Relaxed structures: Au7Ag3Sn2Bi3

Hydrostatic pressure was applied to Au7Ag3Sn2Bi3. The atoms and the lattice relaxed at each pressure.

Au7Ag3Sn2Bi3 (P3m1), unstable to distortion according to a learned potential, relaxed in optB88-vdW (SIESTA):
{"group": "P3m1", "cell": {"a": 4.665, "c": 18.871}, "sites": [["Ag", "1b", "1/3", "2/3", 0.871], ["Ag", "1c", "2/3", "1/3", 0.4548], ["Ag", "1c", "2/3", "1/3", 0.7787], ["Au", "1a", 0, 0, 0.3644], ["Au", "1a", 0, 0, 0.9589], ["Au", "1b", "1/3", "2/3", 0.3917], ["Au", "1b", "1/3", "2/3", 0.726], ["Au", "1c", "2/3", "1/3", 0.3056], ["Au", "1c", "2/3", "1/3", 0.612], ["Au", "1c", "2/3", "1/3", 0.9259], ["Bi", "1b", "1/3", "2/3", 0.231], ["Bi", "1b", "1/3", "2/3", 0.5451], ["Bi", "1c", "2/3", "1/3", 0.1282], ["Sn", "1a", 0, 0, 0.6802], ["Sn", "1b", "1/3", "2/3", 0.0266]]}

Au7Ag3Sn2Bi3 (P3m1), at 1.5 GPa, relaxed in PBE (GPAW):
{"group": "P3m1", "cell": {"a": 4.617, "c": 18.959}, "sites": [["Ag", "1b", "1/3", "2/3", 0.8731], ["Ag", "1c", "2/3", "1/3", 0.4509], ["Ag", "1c", "2/3", "1/3", 0.7824], ["Au", "1a", 0, 0, 0.3555], ["Au", "1a", 0, 0, 0.9728], ["Au", "1b", "1/3", "2/3", 0.3937], ["Au", "1b", "1/3", "2/3", 0.7284], ["Au", "1c", "2/3", "1/3", 0.2979], ["Au", "1c", "2/3", "1/3", 0.6083], ["Au", "1c", "2/3", "1/3", 0.9287], ["Bi", "1b", "1/3", "2/3", 0.2309], ["Bi", "1b", "1/3", "2/3", 0.5441], ["Bi", "1c", "2/3", "1/3", 0.1255], ["Sn", "1a", 0, 0, 0.6794], ["Sn", "1b", "1/3", "2/3", 0.0285]]}

Au7Ag3Sn2Bi3 (P3m1), at 1.5 GPa, relaxed in optB88-vdW (SIESTA):
{"group": "P3m1", "cell": {"a": 4.643, "c": 18.706}, "sites": [["Ag", "1b", "1/3", "2/3", 0.8712], ["Ag", "1c", "2/3", "1/3", 0.4547], ["Ag", "1c", "2/3", "1/3", 0.7794], ["Au", "1a", 0, 0, 0.3629], ["Au", "1a", 0, 0, 0.9599], ["Au", "1b", "1/3", "2/3", 0.3915], ["Au", "1b", "1/3", "2/3", 0.7257], ["Au", "1c", "2/3", "1/3", 0.3041], ["Au", "1c", "2/3", "1/3", 0.6128], ["Au", "1c", "2/3", "1/3", 0.927], ["Bi", "1b", "1/3", "2/3", 0.2306], ["Bi", "1b", "1/3", "2/3", 0.5452], ["Bi", "1c", "2/3", "1/3", 0.1265], ["Sn", "1a", 0, 0, 0.6812], ["Sn", "1b", "1/3", "2/3", 0.0274]]}

Au7Ag3Sn2Bi3 (P3m1), at 3 GPa, relaxed in PBE (GPAW):
{"group": "P3m1", "cell": {"a": 4.594, "c": 18.803}, "sites": [["Ag", "1b", "1/3", "2/3", 0.8729], ["Ag", "1c", "2/3", "1/3", 0.4517], ["Ag", "1c", "2/3", "1/3", 0.7822], ["Au", "1a", 0, 0, 0.3553], ["Au", "1a", 0, 0, 0.9733], ["Au", "1b", "1/3", "2/3", 0.3934], ["Au", "1b", "1/3", "2/3", 0.7278], ["Au", "1c", "2/3", "1/3", 0.2975], ["Au", "1c", "2/3", "1/3", 0.6093], ["Au", "1c", "2/3", "1/3", 0.9289], ["Bi", "1b", "1/3", "2/3", 0.2302], ["Bi", "1b", "1/3", "2/3", 0.5441], ["Bi", "1c", "2/3", "1/3", 0.1248], ["Sn", "1a", 0, 0, 0.6799], ["Sn", "1b", "1/3", "2/3", 0.0287]]}

Au7Ag3Sn2Bi3 (P3m1), at 3 GPa, relaxed in optB88-vdW (SIESTA):
{"group": "P3m1", "cell": {"a": 4.621, "c": 18.582}, "sites": [["Ag", "1b", "1/3", "2/3", 0.8712], ["Ag", "1c", "2/3", "1/3", 0.4547], ["Ag", "1c", "2/3", "1/3", 0.7801], ["Au", "1a", 0, 0, 0.3623], ["Au", "1a", 0, 0, 0.9612], ["Au", "1b", "1/3", "2/3", 0.3911], ["Au", "1b", "1/3", "2/3", 0.7254], ["Au", "1c", "2/3", "1/3", 0.3032], ["Au", "1c", "2/3", "1/3", 0.6131], ["Au", "1c", "2/3", "1/3", 0.9278], ["Bi", "1b", "1/3", "2/3", 0.2299], ["Bi", "1b", "1/3", "2/3", 0.545], ["Bi", "1c", "2/3", "1/3", 0.1257], ["Sn", "1a", 0, 0, 0.6815], ["Sn", "1b", "1/3", "2/3", 0.0277]]}

Au7Ag3Sn2Bi3 (P3m1), at 4.5 GPa, relaxed in PBE (GPAW):
{"group": "P3m1", "cell": {"a": 4.574, "c": 18.659}, "sites": [["Ag", "1b", "1/3", "2/3", 0.8728], ["Ag", "1c", "2/3", "1/3", 0.4523], ["Ag", "1c", "2/3", "1/3", 0.7821], ["Au", "1a", 0, 0, 0.3552], ["Au", "1a", 0, 0, 0.9737], ["Au", "1b", "1/3", "2/3", 0.3931], ["Au", "1b", "1/3", "2/3", 0.7272], ["Au", "1c", "2/3", "1/3", 0.2971], ["Au", "1c", "2/3", "1/3", 0.6101], ["Au", "1c", "2/3", "1/3", 0.9292], ["Bi", "1b", "1/3", "2/3", 0.2296], ["Bi", "1b", "1/3", "2/3", 0.5442], ["Bi", "1c", "2/3", "1/3", 0.1241], ["Sn", "1a", 0, 0, 0.6805], ["Sn", "1b", "1/3", "2/3", 0.0289]]}

Au7Ag3Sn2Bi3 (P3m1), at 4.5 GPa, relaxed in optB88-vdW (SIESTA):
{"group": "P3m1", "cell": {"a": 4.601, "c": 18.457}, "sites": [["Ag", "1b", "1/3", "2/3", 0.8712], ["Ag", "1c", "2/3", "1/3", 0.4548], ["Ag", "1c", "2/3", "1/3", 0.7803], ["Au", "1a", 0, 0, 0.3619], ["Au", "1a", 0, 0, 0.9628], ["Au", "1b", "1/3", "2/3", 0.3908], ["Au", "1b", "1/3", "2/3", 0.725], ["Au", "1c", "2/3", "1/3", 0.3023], ["Au", "1c", "2/3", "1/3", 0.6135], ["Au", "1c", "2/3", "1/3", 0.9282], ["Bi", "1b", "1/3", "2/3", 0.2293], ["Bi", "1b", "1/3", "2/3", 0.5449], ["Bi", "1c", "2/3", "1/3", 0.125], ["Sn", "1a", 0, 0, 0.6817], ["Sn", "1b", "1/3", "2/3", 0.0283]]}

Au7Ag3Sn2Bi3 (P3m1), at 6 GPa, relaxed in PBE (GPAW):
{"group": "P3m1", "cell": {"a": 4.556, "c": 18.527}, "sites": [["Ag", "1b", "1/3", "2/3", 0.8727], ["Ag", "1c", "2/3", "1/3", 0.4529], ["Ag", "1c", "2/3", "1/3", 0.7821], ["Au", "1a", 0, 0, 0.355], ["Au", "1a", 0, 0, 0.9741], ["Au", "1b", "1/3", "2/3", 0.3928], ["Au", "1b", "1/3", "2/3", 0.7267], ["Au", "1c", "2/3", "1/3", 0.2968], ["Au", "1c", "2/3", "1/3", 0.6107], ["Au", "1c", "2/3", "1/3", 0.9294], ["Bi", "1b", "1/3", "2/3", 0.2289], ["Bi", "1b", "1/3", "2/3", 0.5442], ["Bi", "1c", "2/3", "1/3", 0.1236], ["Sn", "1a", 0, 0, 0.6811], ["Sn", "1b", "1/3", "2/3", 0.029]]}

Au7Ag3Sn2Bi3 (P3m1), at 6 GPa, relaxed in optB88-vdW (SIESTA):
{"group": "P3m1", "cell": {"a": 4.583, "c": 18.347}, "sites": [["Ag", "1b", "1/3", "2/3", 0.8713], ["Ag", "1c", "2/3", "1/3", 0.4549], ["Ag", "1c", "2/3", "1/3", 0.7806], ["Au", "1a", 0, 0, 0.3614], ["Au", "1a", 0, 0, 0.9637], ["Au", "1b", "1/3", "2/3", 0.3906], ["Au", "1b", "1/3", "2/3", 0.7248], ["Au", "1c", "2/3", "1/3", 0.3016], ["Au", "1c", "2/3", "1/3", 0.6137], ["Au", "1c", "2/3", "1/3", 0.9287], ["Bi", "1b", "1/3", "2/3", 0.2288], ["Bi", "1b", "1/3", "2/3", 0.5448], ["Bi", "1c", "2/3", "1/3", 0.1245], ["Sn", "1a", 0, 0, 0.6819], ["Sn", "1b", "1/3", "2/3", 0.0287]]}
